Relaxed structures: W2SSe3

In W2SSe3, every W atom was replaced by Nb, Mo or Re. Each began in the structure of W2SSe3, and the atoms and the lattice relaxed within its symmetry.

Re2SSe3 (P3m1), held on the lattice of W2SSe3, relaxed in PBE+D3(BJ) (VASP):
{"group": "P3m1", "cell": {"a": 3.248, "c": 12.623}, "sites": [["Re", "1a", 0, 0, 0.7482], ["Re", "1c", "2/3", "1/3", 0.2588], ["S", "1a", 0, 0, 0.3738], ["Se", "1a", 0, 0, 0.1187], ["Se", "1c", "2/3", "1/3", 0.6156], ["Se", "1c", "2/3", "1/3", 0.8849]]}
